In3BP3Sb (P3m1)

This crystal was derived from Ga3BP3Sb (P3m1; itself made from GaP by substitution) by replacing Ga by In.

How was it computed?
We optimised the atoms and lattice with plane-wave PBEsol in VASP, keeping the symmetry. For comparison we relaxed it with the machine-learned potential PET-OMat-S.

Computing times, on virtual CPUs of a shared server
Method | k-points | One run
PBEsol (VASP) | 11×11×3 | 2.9 min on 1 CPU
PET-OMat-S | n/a | under 1 s on 1 CPU
One run is the wall time to compute the 8-atom cell from scratch, at fixed geometry with those k-points, plus any analysis of its bands, orbitals and charges, which differs between methods.

A machine-learned potential finds that this structure, once disturbed, distorts and gains at least 167 meV per atom. The density of states is a broadened average over interpolated bands, and can be 20% or more from the value at the Fermi level itself. The formation energy's elemental references include orthorhombic P.

Where are the atoms?
The crystal is trigonal (P3m1). Its primitive cell in fractional coordinates:
a, b, c = 4, 4, 13.678 Å; α, β, γ = 90°, 90°, 120°
B 0.3333 0.6667 0.0151
P 0.6667 0.3333 0.5617
P 0.6667 0.3333 0.0502
P 0.3333 0.6667 0.307
In 0.6667 0.3333 0.7435
In 0.6667 0.3333 0.236
In 0.3333 0.6667 0.4906
Sb 0.3333 0.6667 0.848

What is known of its stability?
At 0 K, PET-OMat-S finds almost no stiffness against one strain. In PBEsol it is unstable against its elements.

What does the calculation predict?
Method | Formation energy (eV/atom) | Volume per atom (Å³) | Density of states at E_F (states/eV per atom)
PBEsol | 0.232 | 23.69 | 0.23
PET-OMat-S | 0.212 | 24.55 | n/a

It has no band gap in PBEsol.